Relaxed structures: TiPt3

In TiPt3, one Pt atom in 24 was replaced by Pd or Au. All runs used one cell of 32 atoms, in which the atoms and the lattice relaxed.

Pd substituting for Pt in TiPt3 (Pm-3m), 1 in 24, relaxed in r2SCAN:
{"group": "P4/mmm", "cell": {"a": 7.84, "c": 7.838}, "sites": [["Pd", "1a", 0, 0, 0], ["Pt", "1b", 0, 0, 0.5], ["Pt", "1c", 0.5, 0.5, 0], ["Pt", "1d", 0.5, 0.5, 0.5], ["Pt", "2e", 0, 0.5, 0.5], ["Pt", "2f", 0, 0.5, 0], ["Pt", "8s", 0, 0.2498, 0.2493], ["Pt", "8t", 0.2497, 0.5, 0.2501], ["Ti", "4j", 0.2501, 0.2501, 0], ["Ti", "4k", 0.2499, 0.2499, 0.5]]}

Pd substituting for Pt in TiPt3 (Pm-3m), 1 in 24, relaxed in PBEsol:
{"group": "P4/mmm", "cell": {"a": 7.796, "c": 7.795}, "sites": [["Pd", "1a", 0, 0, 0], ["Pt", "1b", 0, 0, 0.5], ["Pt", "1c", 0.5, 0.5, 0], ["Pt", "1d", 0.5, 0.5, 0.5], ["Pt", "2e", 0, 0.5, 0.5], ["Pt", "2f", 0, 0.5, 0], ["Pt", "8s", 0, 0.2498, 0.2494], ["Pt", "8t", 0.2497, 0.5, 0.2501], ["Ti", "4j", 0.25, 0.25, 0], ["Ti", "4k", 0.2499, 0.2499, 0.5]]}

Pd substituting for Pt in TiPt3 (Pm-3m), 1 in 24, relaxed in HSE06:
{"group": "P4/mmm", "cell": {"a": 7.819, "c": 7.81}, "sites": [["Pd", "1a", 0, 0, 0], ["Pt", "1b", 0, 0, 0.5], ["Pt", "1c", 0.5, 0.5, 0], ["Pt", "1d", 0.5, 0.5, 0.5], ["Pt", "2e", 0, 0.5, 0.5], ["Pt", "2f", 0, 0.5, 0], ["Pt", "8s", 0, 0.2499, 0.2494], ["Pt", "8t", 0.2498, 0.5, 0.2501], ["Ti", "4j", 0.2502, 0.2502, 0], ["Ti", "4k", 0.25, 0.25, 0.5]]}

Pd substituting for Pt in TiPt3 (Pm-3m), 1 in 24, relaxed in HISS:
{"group": "P4/mmm", "cell": {"a": 7.794, "c": 7.788}, "sites": [["Pd", "1a", 0, 0, 0], ["Pt", "1b", 0, 0, 0.5], ["Pt", "1c", 0.5, 0.5, 0], ["Pt", "1d", 0.5, 0.5, 0.5], ["Pt", "2e", 0, 0.5, 0.5], ["Pt", "2f", 0, 0.5, 0], ["Pt", "8s", 0, 0.25, 0.2494], ["Pt", "8t", 0.2498, 0.5, 0.2501], ["Ti", "4j", 0.2501, 0.2501, 0], ["Ti", "4k", 0.25, 0.25, 0.5]]}

Au substituting for Pt in TiPt3 (Pm-3m), 1 in 24, relaxed in r2SCAN:
{"group": "P4/mmm", "cell": {"a": 7.865, "c": 7.833}, "sites": [["Au", "1a", 0, 0, 0], ["Pt", "1b", 0, 0, 0.5], ["Pt", "1c", 0.5, 0.5, 0], ["Pt", "1d", 0.5, 0.5, 0.5], ["Pt", "2e", 0, 0.5, 0.5], ["Pt", "2f", 0, 0.5, 0], ["Pt", "8s", 0, 0.2515, 0.2508], ["Pt", "8t", 0.2499, 0.5, 0.25], ["Ti", "4j", 0.2544, 0.2544, 0], ["Ti", "4k", 0.2496, 0.2496, 0.5]]}

Au substituting for Pt in TiPt3 (Pm-3m), 1 in 24, relaxed in PBEsol:
{"group": "P4/mmm", "cell": {"a": 7.82, "c": 7.793}, "sites": [["Au", "1a", 0, 0, 0], ["Pt", "1b", 0, 0, 0.5], ["Pt", "1c", 0.5, 0.5, 0], ["Pt", "1d", 0.5, 0.5, 0.5], ["Pt", "2e", 0, 0.5, 0.5], ["Pt", "2f", 0, 0.5, 0], ["Pt", "8s", 0, 0.2514, 0.2508], ["Pt", "8t", 0.2499, 0.5, 0.25], ["Ti", "4j", 0.254, 0.254, 0], ["Ti", "4k", 0.2497, 0.2497, 0.5]]}

Au substituting for Pt in TiPt3 (Pm-3m), 1 in 24, relaxed in HSE06:
{"group": "P4/mmm", "cell": {"a": 7.843, "c": 7.805}, "sites": [["Au", "1a", 0, 0, 0], ["Pt", "1b", 0, 0, 0.5], ["Pt", "1c", 0.5, 0.5, 0], ["Pt", "1d", 0.5, 0.5, 0.5], ["Pt", "2e", 0, 0.5, 0.5], ["Pt", "2f", 0, 0.5, 0], ["Pt", "8s", 0, 0.2515, 0.2508], ["Pt", "8t", 0.2499, 0.5, 0.2499], ["Ti", "4j", 0.2548, 0.2548, 0], ["Ti", "4k", 0.2495, 0.2495, 0.5]]}

Au substituting for Pt in TiPt3 (Pm-3m), 1 in 24, relaxed in HISS:
{"group": "P4/mmm", "cell": {"a": 7.82, "c": 7.78}, "sites": [["Au", "1a", 0, 0, 0], ["Pt", "1b", 0, 0, 0.5], ["Pt", "1c", 0.5, 0.5, 0], ["Pt", "1d", 0.5, 0.5, 0.5], ["Pt", "2e", 0, 0.5, 0.5], ["Pt", "2f", 0, 0.5, 0], ["Pt", "8s", 0, 0.2516, 0.2507], ["Pt", "8t", 0.2499, 0.5, 0.2498], ["Ti", "4j", 0.2549, 0.2549, 0], ["Ti", "4k", 0.2495, 0.2495, 0.5]]}
